Relaxed structures: SrNiO3

One point defect at a time was put into SrNiO3: Ni vacancy; Sr vacancy. The perfect cell has 40 atoms. Its lattice was held, and the atoms relaxed.

A neutral Ni vacancy in SrNiO3 (Pm-3m), 40-atom cell, spin-polarized, relaxed in r2SCAN:
{"group": "Pm-3m", "cell": {"a": 7.608}, "sites": [["Ni", "1b", 0.5, 0.5, 0.5], ["Ni", "3c", 0, 0.5, 0.5], ["Ni", "3d", 0, 0, 0.5], ["O", "6e", 0, 0, 0.272], ["O", "6f", 0.2499, 0.5, 0.5], ["O", "12h", 0, 0.2524, 0.5], ["Sr", "8g", 0.2512, 0.2512, 0.2512]]}

A neutral Ni vacancy in SrNiO3 (Pm-3m), 40-atom cell, spin-polarized, relaxed in PBEsol (doubtful):
{"group": "Pm-3m", "cell": {"a": 7.556}, "sites": [["Ni", "1b", 0.5, 0.5, 0.5], ["Ni", "3c", 0, 0.5, 0.5], ["Ni", "3d", 0, 0, 0.5], ["O", "6e", 0, 0, 0.2676], ["O", "6f", 0.2502, 0.5, 0.5], ["O", "12h", 0, 0.2523, 0.5], ["Sr", "8g", 0.2481, 0.2481, 0.2481]]}

A neutral Sr vacancy in SrNiO3 (Pm-3m), 40-atom cell, spin-polarized, relaxed in r2SCAN:
{"group": "Pm-3m", "cell": {"a": 7.608}, "sites": [["Ni", "8g", 0.2409, 0.2409, 0.2409], ["O", "12i", 0, 0.263, 0.263], ["O", "12j", 0.253, 0.253, 0.5], ["Sr", "1b", 0.5, 0.5, 0.5], ["Sr", "3c", 0, 0.5, 0.5], ["Sr", "3d", 0, 0, 0.5]]}

A neutral Sr vacancy in SrNiO3 (Pm-3m), 40-atom cell, spin-polarized, relaxed in PBEsol:
{"group": "Pm-3m", "cell": {"a": 7.556}, "sites": [["Ni", "8g", 0.2402, 0.2402, 0.2402], ["O", "12i", 0, 0.2635, 0.2635], ["O", "12j", 0.2534, 0.2534, 0.5], ["Sr", "1b", 0.5, 0.5, 0.5], ["Sr", "3c", 0, 0.5, 0.5], ["Sr", "3d", 0, 0, 0.5]]}
